Computed properties of Cs2CaH2F2 (I4/mmm)

The starting structure is a calculated one from the Open Quantum Materials Database.

Structure relaxed by r2SCAN in a DFT program. Relaxed separately: the hybrid HSE06, PBEsol and the hybrid PBE0+SOC.

Computing times, on virtual CPUs of a shared AMD EPYC server
Method | k-points | One run
r2SCAN | 6×6×6 | 25 s on 1 CPU
PBEsol | 6×6×6 | 18 s on 1 CPU
r2SCAN+D3(BJ) | 6×6×6 | 21 s on 1 CPU
HSE06 | 4×4×4 | 46 s on 1 CPU
PBE0+SOC | 4×4×4 | 3 min on 4 CPUs
One run is the wall time to compute the 7-atom cell from scratch, at fixed geometry with those k-points, plus any analysis of its bands, orbitals and charges, which differs between methods. Semilocal runs correct the energies, forces and stresses of HSE06 and PBE0+SOC for a coarse k-mesh, and a single run's time leaves them out.

PBE0 is a global hybrid on PBE. PBE0 typically makes a semiconductor's gap 0.5 eV too wide. The HSE06 k-mesh is coarse, which can put its gap about 0.05 eV off.

data_Cs2CaH2F2
_symmetry_space_group_name_H-M 'I4/mmm'
_symmetry_Int_Tables_number 139
_cell_length_a 4.535
_cell_length_b 4.535
_cell_length_c 15.388
_cell_angle_alpha 90
_cell_angle_beta 90
_cell_angle_gamma 90
loop_
_atom_site_label
_atom_site_fract_x
_atom_site_fract_y
_atom_site_fract_z
H1 0 0 0.1496
F1 0 0.5 0
Ca1 0 0 0
Cs1 0 0 0.3551

Ca has 4 F at 2.27 and 2 H at 2.30 Å.

Band gap (eV): r2SCAN gives 3.94, HSE06 gives 4.55, PBEsol gives 3.33, PBE0+SOC gives 5.27
Formation energy (eV/atom): r2SCAN gives −1.987, HSE06 gives −1.868, PBEsol gives −1.831
Volume per atom (Å³): r2SCAN gives 22.61, HSE06 gives 22.99, PBEsol gives 21.93, PBE0+SOC gives 22.94
Mean static permittivity: r2SCAN gives 7.4, PBEsol gives 8.5
Bulk modulus (GPa): HSE06 gives 23, PBEsol gives 25, PBE0+SOC gives 23
Harmonic-mean electron mass (m_e): r2SCAN gives 0.616, HSE06 gives 0.590, PBEsol gives 0.580
Harmonic-mean hole mass (m_e): r2SCAN gives 1.35, HSE06 gives 1.30, PBEsol gives 1.18
Mean electronic permittivity: r2SCAN gives 2.64, PBEsol gives 2.90
Shear modulus (GPa): HSE06 gives 14, PBEsol gives 14, PBE0+SOC gives 14

In r2SCAN the gap is direct; the valence edge is mainly H s; the conduction edge is mainly Cs s and Cs d.

At 0 K, r2SCAN finds no imaginary vibration at the zone centre.